Crystal record: Y2In4O9 (Cm)

This crystal was built from Y2O3 (C2/m) by replacing 66.7% of the Y by In in an ordered pattern.

Method
Structure relaxed by r2SCAN in the program VASP. Also run on that structure: the hybrid HSE06 (VASP). Relaxed separately: PBEsol (VASP).

Computing times, on virtual CPUs of a shared Intel Xeon server
Method | k-points | One run
r2SCAN (VASP) | 8×8×3 | not given
r2SCAN (GPAW) | 8×8×3 | 24 min on 8 CPUs
PBEsol (VASP) | 8×8×3 | not given
r2SCAN+rVV10 (VASP) | 8×8×3 | not given
TM (VASP) | 8×8×3 | not given
HSE06 (VASP) | 5×5×2 | not given
One run is the wall time to compute the 15-atom cell from scratch, at fixed geometry with those k-points, plus any analysis of its bands, orbitals and charges, which differs between methods.

Structure
data_Y2In4O9
_symmetry_space_group_name_H-M 'Cm'
_symmetry_Int_Tables_number 8
_cell_length_a 13.883
_cell_length_b 3.367
_cell_length_c 8.424
_cell_angle_alpha 90
_cell_angle_beta 102.1
_cell_angle_gamma 90
loop_
_atom_site_label
_atom_site_fract_x
_atom_site_fract_y
_atom_site_fract_z
O1 0.0068 0 0.0047
O2 0.9706 0 0.3395
O3 0.0313 0 0.6617
O4 0.7101 0 0.6157
O5 0.2919 0 0.3741
O6 0.6734 0 0.9581
O7 0.3293 0 0.0315
O8 0.6245 0 0.2842
O9 0.3734 0 0.7276
Y1 0.864 0 0.5128
In1 0.1306 0 0.4909
In2 0.8067 0 0.86
Y2 0.1878 0 0.1378
In3 0.5299 0 0.8211
In4 0.4698 0 0.1805

Properties
Property | r2SCAN | HSE06 | PBEsol
Band gap (eV) | 2.17 | 3.05 | 1.57
Formation energy (eV/atom) | −2.493 | n/a | −2.290
Volume per atom (Å³) | 12.83 | n/a | 12.73
Harmonic-mean electron mass (m_e) | 0.264 | n/a | 0.235

In r2SCAN the gap is indirect; the valence edge is mainly O p; the conduction edge is mainly In s and O s.

Stability
At 0 K, the machine-learned potential SevenNet-l3i5 finds no imaginary vibration in a supercell of 60 atoms. Its r2SCAN energy of mixing from Y2O3 and In2O3 in the C2/m structure is −5 meV/atom.